Relaxed structures: PdAg2

Films of PdAg2 were cut with (001) or (100) faces. Each has the bulk's composition, and bare surfaces. The in-plane lattice was held at the bulk's, and all atoms relaxed.

The (001) surface of PdAg2 (Pnma), 9.1 Å film, relaxed in r2SCAN:
12
Lattice="7.7716 0 0 0 2.8005 0 0 0 20.1099" pbc="T T F"
Ag 1.842 0.7 6.503
Pd 4.646 0.7 6.559
Ag 7.101 2.1 6.889
Ag 3.249 2.1 8.584
Pd 0.728 0.7 9.026
Ag 5.729 0.7 9.038
Ag 2.042 2.1 11.072
Pd 7.044 2.1 11.084
Ag 4.522 0.7 11.526
Ag 0.671 0.7 13.22
Pd 3.125 2.1 13.55
Ag 5.93 2.1 13.607

The (001) surface of PdAg2 (Pnma), 9.1 Å film, relaxed in PBEsol:
12
Lattice="7.6987 0 0 0 2.7682 0 0 0 20.1099" pbc="T T F"
Ag 1.836 0.692 6.554
Pd 4.609 0.692 6.591
Ag 7.042 2.076 6.927
Ag 3.229 2.076 8.615
Pd 0.721 0.692 9.042
Ag 5.68 0.692 9.042
Ag 2.018 2.076 11.068
Pd 6.978 2.076 11.068
Ag 4.47 0.692 11.495
Ag 0.657 0.692 13.183
Pd 3.09 2.076 13.518
Ag 5.862 2.076 13.556

The (100) surface of PdAg2 (Pnma), 11.5 Å film, relaxed in r2SCAN:
18
Lattice="2.8005 0 0 0 9.155 0 0 0 23.3583" pbc="T T F"
Ag 0.7 1.429 6.583
Pd 0.7 5.571 6.747
Ag 0.7 8.07 7.67
Ag 2.1 3.5 7.842
Pd 2.1 0.968 8.991
Ag 2.1 5.997 9.149
Ag 0.7 3.15 10.347
Pd 0.7 8.156 10.487
Ag 0.7 5.64 11.606
Ag 2.1 1.063 11.752
Pd 2.1 3.579 12.871
Ag 2.1 7.727 13.011
Ag 0.7 1.42 14.209
Pd 0.7 5.545 14.368
Ag 0.7 8.078 15.516
Ag 2.1 3.493 15.688
Pd 2.1 0.993 16.611
Ag 2.1 6.007 16.775

The (100) surface of PdAg2 (Pnma), 11.5 Å film, relaxed in PBEsol:
18
Lattice="2.7682 0 0 0 9.0531 0 0 0 23.3583" pbc="T T F"
Ag 0.692 1.4 6.626
Pd 0.692 5.505 6.788
Ag 0.692 7.971 7.719
Ag 2.076 3.453 7.87
Pd 2.076 0.956 9.018
Ag 2.076 5.911 9.179
Ag 0.692 3.143 10.348
Pd 0.692 8.075 10.498
Ag 0.692 5.597 11.615
Ag 2.076 1.07 11.743
Pd 2.076 3.548 12.861
Ag 2.076 7.669 13.01
Ag 0.692 1.384 14.179
Pd 0.692 5.483 14.34
Ag 0.692 7.979 15.489
Ag 2.076 3.444 15.639
Pd 2.076 0.978 16.57
Ag 2.076 5.926 16.732
